Relaxed structures: GeSi2

Biaxial strain was applied to GeSi2 in the (0001) plane. Positive strain is tensile. Indices refer to the conventional cell of the ordered crystal (P-3m1). On the cubic axes of the simpler crystal in which Si and Ge aren't told apart, (0001) is of the type {111}. The atoms and the rest of the lattice relaxed, so that the only stress is the imposed one.

GeSi2 (P-3m1), relaxed in PBEsol (GPAW):
{"group": "P-3m1", "cell": {"a": 3.901, "c": 9.558}, "sites": [["Ge", "2d", "1/3", "2/3", 0.9543], ["Si", "2c", 0, 0, 0.3765], ["Si", "2d", "1/3", "2/3", 0.7028]]}

GeSi2 (P-3m1), -1.2% biaxial strain in the (0001) plane, relaxed in PBEsol (GPAW):
{"group": "P-3m1", "cell": {"a": 3.854, "c": 9.609}, "sites": [["Ge", "2d", "1/3", "2/3", 0.9534], ["Si", "2c", 0, 0, 0.3773], ["Si", "2d", "1/3", "2/3", 0.7036]]}

GeSi2 (P-3m1), -2.4% biaxial strain in the (0001) plane, relaxed in PBEsol (GPAW):
{"group": "P-3m1", "cell": {"a": 3.808, "c": 9.663}, "sites": [["Ge", "2d", "1/3", "2/3", 0.9525], ["Si", "2c", 0, 0, 0.3781], ["Si", "2d", "1/3", "2/3", 0.7044]]}

GeSi2 (P-3m1), -3.6% biaxial strain in the (0001) plane, relaxed in PBEsol (GPAW):
{"group": "P-3m1", "cell": {"a": 3.761, "c": 9.733}, "sites": [["Ge", "2d", "1/3", "2/3", 0.951], ["Si", "2c", 0, 0, 0.3791], ["Si", "2d", "1/3", "2/3", 0.7052]]}

GeSi2 (P-3m1), -3.6% biaxial strain in the (0001) plane, other dimensions held, relaxed in PBEsol (GPAW):
{"group": "P-3m1", "cell": {"a": 3.761, "c": 9.558}, "sites": [["Ge", "2d", "1/3", "2/3", 0.9518], ["Si", "2c", 0, 0, 0.3783], ["Si", "2d", "1/3", "2/3", 0.7045]]}
